Relaxed structures: CaIrAs

In CaIrAs, every Ir atom was replaced by Ru, Rh or Pd. Each began in the structure of CaIrAs, and the atoms and the lattice relaxed within its symmetry.

CaIrAs (P-6m2), relaxed in PBEsol (our DFT code):
{"group": "P-6m2", "cell": {"a": 4.115, "c": 4.243}, "sites": [["As", "1f", "2/3", "1/3", 0.5], ["Ca", "1a", 0, 0, 0], ["Ir", "1d", "1/3", "2/3", 0.5]]}

CaIrAs (P-6m2), relaxed in rMS-RPBEl (VASP):
{"group": "P-6m2", "cell": {"a": 4.13, "c": 4.418}, "sites": [["As", "1f", "2/3", "1/3", 0.5], ["Ca", "1a", 0, 0, 0], ["Ir", "1d", "1/3", "2/3", 0.5]]}

CaRuAs (P-6m2), relaxed in PBEsol (our DFT code):
{"group": "P-6m2", "cell": {"a": 4.087, "c": 4.297}, "sites": [["As", "1f", "2/3", "1/3", 0.5], ["Ca", "1a", 0, 0, 0], ["Ru", "1d", "1/3", "2/3", 0.5]]}

CaRuAs (P-6m2), relaxed in rMS-RPBEl (VASP):
{"group": "P-6m2", "cell": {"a": 4.105, "c": 4.493}, "sites": [["As", "1f", "2/3", "1/3", 0.5], ["Ca", "1a", 0, 0, 0], ["Ru", "1d", "1/3", "2/3", 0.5]]}

CaRhAs (P-6m2), relaxed in PBEsol (our DFT code):
{"group": "P-6m2", "cell": {"a": 4.12, "c": 4.164}, "sites": [["As", "1f", "2/3", "1/3", 0.5], ["Ca", "1a", 0, 0, 0], ["Rh", "1d", "1/3", "2/3", 0.5]]}

CaRhAs (P-6m2), relaxed in rMS-RPBEl (VASP):
{"group": "P-6m2", "cell": {"a": 4.137, "c": 4.361}, "sites": [["As", "1f", "2/3", "1/3", 0.5], ["Ca", "1a", 0, 0, 0], ["Rh", "1d", "1/3", "2/3", 0.5]]}

CaPdAs (P-6m2), relaxed in r2SCAN (our DFT code):
{"group": "P-6m2", "cell": {"a": 4.236, "c": 4.117}, "sites": [["As", "1f", "2/3", "1/3", 0.5], ["Ca", "1a", 0, 0, 0], ["Pd", "1d", "1/3", "2/3", 0.5]]}

CaPdAs (P-6m2), relaxed in PBEsol (our DFT code):
{"group": "P-6m2", "cell": {"a": 4.235, "c": 3.971}, "sites": [["As", "1f", "2/3", "1/3", 0.5], ["Ca", "1a", 0, 0, 0], ["Pd", "1d", "1/3", "2/3", 0.5]]}

CaPdAs (P-6m2), relaxed in rMS-RPBEl (VASP):
{"group": "P-6m2", "cell": {"a": 4.233, "c": 4.248}, "sites": [["As", "1f", "2/3", "1/3", 0.5], ["Ca", "1a", 0, 0, 0], ["Pd", "1d", "1/3", "2/3", 0.5]]}
